Computed properties of SnPbSSe (P3m1)

This crystal was derived from MgCdSSe (P3m1; itself made from CdSe by substitution) by replacing Cd by Pb, then replacing Mg by Be, then replacing Be by Sn.

VASP relaxed the cell in rev-vdW-DF2, with PBE PAW potentials (S, Se, Sn_d, Pb_d), a 450 eV cutoff, Gaussian smearing of 0.02 eV. That geometry also served for G0W0@LDA (ABINIT) and r2SCAN (GPAW).

Computing times, on virtual CPUs of a shared server
Method | k-points | One run
rev-vdW-DF2 (VASP) | 8×8×3 | not given
r2SCAN (GPAW) | 8×8×3 | 2.3 min on 2 CPUs
HSE06@PBE (GPAW) | 4×4×2 | 37 s on 2 CPUs
G0W0@LDA (ABINIT) | 4×4×2 | not given
One run is the wall time to compute the 4-atom cell from scratch, at fixed geometry with those k-points, plus any analysis of its bands, orbitals and charges, which differs between methods.

The cell's proportions changed by 73% as it relaxed. A machine-learned potential finds that this structure, once disturbed, distorts and gains at least 141 meV per atom. The G0W0@LDA k-mesh misses a band edge, which was reached by a step of 0.51 eV along the rev-vdW-DF2 bands. Spin-orbit coupling is left out of the properties listed below, though the crystal holds Pb. The formation energy's elemental references include the S8 molecule.

Property | Method and value
Band gap (eV) | rev-vdW-DF2 gives 0.67, G0W0@LDA gives 0.91, r2SCAN gives 0.86
Formation energy (eV/atom) | rev-vdW-DF2 gives −0.428
Volume per atom (Å³) | rev-vdW-DF2 gives 33.37
Harmonic-mean electron mass (m_e) | rev-vdW-DF2 gives 0.363
Harmonic-mean hole mass (m_e) | rev-vdW-DF2 gives 0.21

In rev-vdW-DF2 the gap is direct; the valence edge is mainly Se p and Sn s; the conduction edge is mainly Sn p and Pb p.

The polar vibrations of monochalcogenides of Ge, Sn or Pb are sensitive to the pseudopotential, the basis and, with a narrow gap or none, the k-mesh. Under one functional, two programs can differ on them by tens of cm⁻¹, and even on whether the cell is stable, so a difference between methods needn't come from the functional. At 0 K, rev-vdW-DF2 finds no imaginary vibration at the zone centre.

{"space_group": "P3m1 (No. 156)", "abc_angstrom": [5.049, 5.049, 6.047], "angles": [90, 90, 120], "sites": [["Sn", "1b", 0.3333, 0.6667, 0.4628], ["S", "1b", 0.3333, 0.6667, 0.9109], ["Se", "1a", 0, 0, 0.4359], ["Pb", "1a", 0, 0, 0.942]]}